Relaxed structures: InAl2As2Sb

In InAl2As2Sb, one As atom in 12 (site 3 of 4) was replaced by S, Se or Sn. All runs used one cell of 36 atoms, in which the atoms and the lattice relaxed.

S substituting for As (site 3 of 4) in InAl2As2Sb (P3m1), 1 in 12, relaxed in r2SCAN:
{"group": "P31m", "cell": {"a": 7.293, "c": 20.815}, "sites": [["Al", "1a", 0, 0, 0.3376], ["Al", "1a", 0, 0, 0.645], ["Al", "2b", "1/3", "2/3", 0.3358], ["Al", "2b", "1/3", "2/3", 0.642], ["Al", "3c", 0, 0.6634, 0.4901], ["Al", "3c", 0, 0.6687, 0.1834], ["As", "1a", 0, 0, 0.1478], ["As", "2b", "1/3", "2/3", 0.1496], ["As", "2b", "1/3", "2/3", 0.4541], ["As", "3c", 0, 0.6688, 0.3031], ["As", "3c", 0, 0.67, 0.6078], ["In", "1a", 0, 0, 0.0207], ["In", "2b", "1/3", "2/3", 0.0227], ["In", "3c", 0, 0.6643, 0.8293], ["S", "1a", 0, 0, 0.4542], ["Sb", "1a", 0, 0, 0.7721], ["Sb", "2b", "1/3", "2/3", 0.7694], ["Sb", "3c", 0, 0.665, 0.9635]]}

S substituting for As (site 3 of 4) in InAl2As2Sb (P3m1), 1 in 12, relaxed in PBEsol:
{"group": "P31m", "cell": {"a": 7.26, "c": 20.768}, "sites": [["Al", "1a", 0, 0, 0.3376], ["Al", "1a", 0, 0, 0.645], ["Al", "2b", "1/3", "2/3", 0.3357], ["Al", "2b", "1/3", "2/3", 0.6404], ["Al", "3c", 0, 0.6658, 0.4895], ["Al", "3c", 0, 0.6691, 0.1838], ["As", "1a", 0, 0, 0.148], ["As", "2b", "1/3", "2/3", 0.1505], ["As", "2b", "1/3", "2/3", 0.4542], ["As", "3c", 0, 0.6686, 0.3034], ["As", "3c", 0, 0.6708, 0.6077], ["In", "1a", 0, 0, 0.0212], ["In", "2b", "1/3", "2/3", 0.024], ["In", "3c", 0, 0.6629, 0.8294], ["S", "1a", 0, 0, 0.4544], ["Sb", "1a", 0, 0, 0.7723], ["Sb", "2b", "1/3", "2/3", 0.7682], ["Sb", "3c", 0, 0.6642, 0.9633]]}

Se substituting for As (site 3 of 4) in InAl2As2Sb (P3m1), 1 in 12, relaxed in r2SCAN:
{"group": "P31m", "cell": {"a": 7.308, "c": 20.894}, "sites": [["Al", "1a", 0, 0, 0.3327], ["Al", "1a", 0, 0, 0.6447], ["Al", "2b", "1/3", "2/3", 0.3351], ["Al", "2b", "1/3", "2/3", 0.6442], ["Al", "3c", 0, 0.6533, 0.4921], ["Al", "3c", 0, 0.6673, 0.1823], ["As", "1a", 0, 0, 0.1478], ["As", "2b", "1/3", "2/3", 0.1484], ["As", "2b", "1/3", "2/3", 0.4537], ["As", "3c", 0, 0.6669, 0.3016], ["As", "3c", 0, 0.6676, 0.6093], ["In", "1a", 0, 0, 0.0212], ["In", "2b", "1/3", "2/3", 0.0218], ["In", "3c", 0, 0.6662, 0.8297], ["Sb", "1a", 0, 0, 0.7713], ["Sb", "2b", "1/3", "2/3", 0.7709], ["Sb", "3c", 0, 0.6662, 0.9635], ["Se", "1a", 0, 0, 0.4548]]}

Se substituting for As (site 3 of 4) in InAl2As2Sb (P3m1), 1 in 12, relaxed in PBEsol:
{"group": "P31m", "cell": {"a": 7.281, "c": 20.82}, "sites": [["Al", "1a", 0, 0, 0.3558], ["Al", "1a", 0, 0, 0.6674], ["Al", "2b", "1/3", "2/3", 0.3569], ["Al", "2b", "1/3", "2/3", 0.6651], ["Al", "3c", 0, 0.3326, 0.8176], ["Al", "3c", 0, 0.3454, 0.5084], ["As", "1a", 0, 0, 0.8517], ["As", "2b", "1/3", "2/3", 0.5463], ["As", "2b", "1/3", "2/3", 0.851], ["As", "3c", 0, 0.3321, 0.3906], ["As", "3c", 0, 0.3333, 0.6982], ["In", "1a", 0, 0, 0.9781], ["In", "2b", "1/3", "2/3", 0.9773], ["In", "3c", 0, 0.3343, 0.1702], ["Sb", "1a", 0, 0, 0.2286], ["Sb", "2b", "1/3", "2/3", 0.2297], ["Sb", "3c", 0, 0.334, 0.0366], ["Se", "1a", 0, 0, 0.545]]}

Sn substituting for As (site 3 of 4) in InAl2As2Sb (P3m1), 1 in 12, relaxed in r2SCAN:
{"group": "P31m", "cell": {"a": 7.276, "c": 21.18}, "sites": [["Al", "1a", 0, 0, 0.3332], ["Al", "1a", 0, 0, 0.6383], ["Al", "2b", "1/3", "2/3", 0.3372], ["Al", "2b", "1/3", "2/3", 0.6457], ["Al", "3c", 0, 0.6521, 0.4915], ["Al", "3c", 0, 0.6632, 0.1828], ["As", "1a", 0, 0, 0.1487], ["As", "2b", "1/3", "2/3", 0.1454], ["As", "2b", "1/3", "2/3", 0.4547], ["As", "3c", 0, 0.6602, 0.6106], ["As", "3c", 0, 0.663, 0.2985], ["In", "1a", 0, 0, 0.0255], ["In", "2b", "1/3", "2/3", 0.0219], ["In", "3c", 0, 0.6718, 0.8311], ["Sb", "1a", 0, 0, 0.7676], ["Sb", "2b", "1/3", "2/3", 0.773], ["Sb", "3c", 0, 0.6701, 0.9625], ["Sn", "1a", 0, 0, 0.4562]]}

Sn substituting for As (site 3 of 4) in InAl2As2Sb (P3m1), 1 in 12, relaxed in PBEsol:
{"group": "P31m", "cell": {"a": 7.256, "c": 21.09}, "sites": [["Al", "1a", 0, 0, 0.3647], ["Al", "1a", 0, 0, 0.6663], ["Al", "2b", "1/3", "2/3", 0.3539], ["Al", "2b", "1/3", "2/3", 0.6627], ["Al", "3c", 0, 0.3373, 0.8172], ["Al", "3c", 0, 0.3489, 0.5089], ["As", "1a", 0, 0, 0.8502], ["As", "2b", "1/3", "2/3", 0.5451], ["As", "2b", "1/3", "2/3", 0.8547], ["As", "3c", 0, 0.3366, 0.701], ["As", "3c", 0, 0.341, 0.3896], ["In", "1a", 0, 0, 0.9734], ["In", "2b", "1/3", "2/3", 0.9784], ["In", "3c", 0, 0.3254, 0.169], ["Sb", "1a", 0, 0, 0.2345], ["Sb", "2b", "1/3", "2/3", 0.2264], ["Sb", "3c", 0, 0.3283, 0.0376], ["Sn", "1a", 0, 0, 0.5425]]}
